Relaxed structures: TiSi2C3

A uniaxial stress strained TiSi2C3 along [0001]. Positive strain is tensile. Indices refer to the conventional cell of the ordered crystal (P3m1). The atoms and the rest of the lattice relaxed, so that the only stress is the imposed one.

TiSi2C3 (P3m1), -1% uniaxial strain along [0001], relaxed in r2SCAN (VASP):
{"group": "P3m1", "cell": {"a": 3.152, "c": 7.79}, "sites": [["C", "1a", 0, 0, 0.0164], ["C", "1b", "1/3", "2/3", 0.6505], ["C", "1c", "2/3", "1/3", 0.3339], ["Si", "1a", 0, 0, 0.2562], ["Si", "1c", "2/3", "1/3", 0.5775], ["Ti", "1b", "1/3", "2/3", 0.9156]]}

TiSi2C3 (P3m1), -1% uniaxial strain along [0001], relaxed in PBEsol (Quantum ESPRESSO):
{"group": "P3m1", "cell": {"a": 3.144, "c": 7.772}, "sites": [["C", "1a", 0, 0, 0.0154], ["C", "1b", "1/3", "2/3", 0.6511], ["C", "1c", "2/3", "1/3", 0.3339], ["Si", "1a", 0, 0, 0.2562], ["Si", "1c", "2/3", "1/3", 0.5783], ["Ti", "1b", "1/3", "2/3", 0.9151]]}

TiSi2C3 (P3m1), -1% uniaxial strain along [0001], relaxed in TM (VASP):
{"group": "P3m1", "cell": {"a": 3.142, "c": 7.781}, "sites": [["C", "1a", 0, 0, 0.0173], ["C", "1b", "1/3", "2/3", 0.6496], ["C", "1c", "2/3", "1/3", 0.3339], ["Si", "1a", 0, 0, 0.2569], ["Si", "1c", "2/3", "1/3", 0.5774], ["Ti", "1b", "1/3", "2/3", 0.9149]]}

TiSi2C3 (P3m1), -2% uniaxial strain along [0001], relaxed in r2SCAN (VASP):
{"group": "P3m1", "cell": {"a": 3.158, "c": 7.711}, "sites": [["C", "1a", 0, 0, 0.0153], ["C", "1b", "1/3", "2/3", 0.6504], ["C", "1c", "2/3", "1/3", 0.3337], ["Si", "1a", 0, 0, 0.2562], ["Si", "1c", "2/3", "1/3", 0.5783], ["Ti", "1b", "1/3", "2/3", 0.9161]]}

TiSi2C3 (P3m1), -2% uniaxial strain along [0001], relaxed in PBEsol (Quantum ESPRESSO):
{"group": "P3m1", "cell": {"a": 3.15, "c": 7.693}, "sites": [["C", "1a", 0, 0, 0.0143], ["C", "1b", "1/3", "2/3", 0.6509], ["C", "1c", "2/3", "1/3", 0.3336], ["Si", "1a", 0, 0, 0.2562], ["Si", "1c", "2/3", "1/3", 0.5791], ["Ti", "1b", "1/3", "2/3", 0.9157]]}

TiSi2C3 (P3m1), -2% uniaxial strain along [0001], relaxed in TM (VASP):
{"group": "P3m1", "cell": {"a": 3.149, "c": 7.703}, "sites": [["C", "1a", 0, 0, 0.0162], ["C", "1b", "1/3", "2/3", 0.6494], ["C", "1c", "2/3", "1/3", 0.3337], ["Si", "1a", 0, 0, 0.257], ["Si", "1c", "2/3", "1/3", 0.5783], ["Ti", "1b", "1/3", "2/3", 0.9154]]}

TiSi2C3 (P3m1), -3% uniaxial strain along [0001], relaxed in r2SCAN (VASP):
{"group": "P3m1", "cell": {"a": 3.164, "c": 7.632}, "sites": [["C", "1a", 0, 0, 0.0142], ["C", "1b", "1/3", "2/3", 0.6503], ["C", "1c", "2/3", "1/3", 0.3334], ["Si", "1a", 0, 0, 0.2563], ["Si", "1c", "2/3", "1/3", 0.5791], ["Ti", "1b", "1/3", "2/3", 0.9167]]}

TiSi2C3 (P3m1), -3% uniaxial strain along [0001], relaxed in PBEsol (Quantum ESPRESSO):
{"group": "P3m1", "cell": {"a": 3.157, "c": 7.615}, "sites": [["C", "1a", 0, 0, 0.0132], ["C", "1b", "1/3", "2/3", 0.6508], ["C", "1c", "2/3", "1/3", 0.3333], ["Si", "1a", 0, 0, 0.2563], ["Si", "1c", "2/3", "1/3", 0.5801], ["Ti", "1b", "1/3", "2/3", 0.9164]]}

TiSi2C3 (P3m1), -3% uniaxial strain along [0001], relaxed in TM (VASP):
{"group": "P3m1", "cell": {"a": 3.155, "c": 7.624}, "sites": [["C", "1a", 0, 0, 0.015], ["C", "1b", "1/3", "2/3", 0.6492], ["C", "1c", "2/3", "1/3", 0.3334], ["Si", "1a", 0, 0, 0.2571], ["Si", "1c", "2/3", "1/3", 0.5792], ["Ti", "1b", "1/3", "2/3", 0.9159]]}

TiSi2C3 (P3m1), -3% uniaxial strain along [0001], other dimensions held, relaxed in r2SCAN (VASP):
{"group": "P3m1", "cell": {"a": 3.147, "c": 7.632}, "sites": [["C", "1a", 0, 0, 0.0148], ["C", "1b", "1/3", "2/3", 0.6502], ["C", "1c", "2/3", "1/3", 0.3335], ["Si", "1a", 0, 0, 0.2564], ["Si", "1c", "2/3", "1/3", 0.5789], ["Ti", "1b", "1/3", "2/3", 0.9162]]}

TiSi2C3 (P3m1), -3% uniaxial strain along [0001], other dimensions held, relaxed in PBEsol (Quantum ESPRESSO):
{"group": "P3m1", "cell": {"a": 3.138, "c": 7.615}, "sites": [["C", "1a", 0, 0, 0.0138], ["C", "1b", "1/3", "2/3", 0.6507], ["C", "1c", "2/3", "1/3", 0.3335], ["Si", "1a", 0, 0, 0.2564], ["Si", "1c", "2/3", "1/3", 0.5798], ["Ti", "1b", "1/3", "2/3", 0.9158]]}

TiSi2C3 (P3m1), -3% uniaxial strain along [0001], other dimensions held, relaxed in TM (VASP):
{"group": "P3m1", "cell": {"a": 3.136, "c": 7.624}, "sites": [["C", "1a", 0, 0, 0.0156], ["C", "1b", "1/3", "2/3", 0.6492], ["C", "1c", "2/3", "1/3", 0.3336], ["Si", "1a", 0, 0, 0.2573], ["Si", "1c", "2/3", "1/3", 0.5789], ["Ti", "1b", "1/3", "2/3", 0.9154]]}
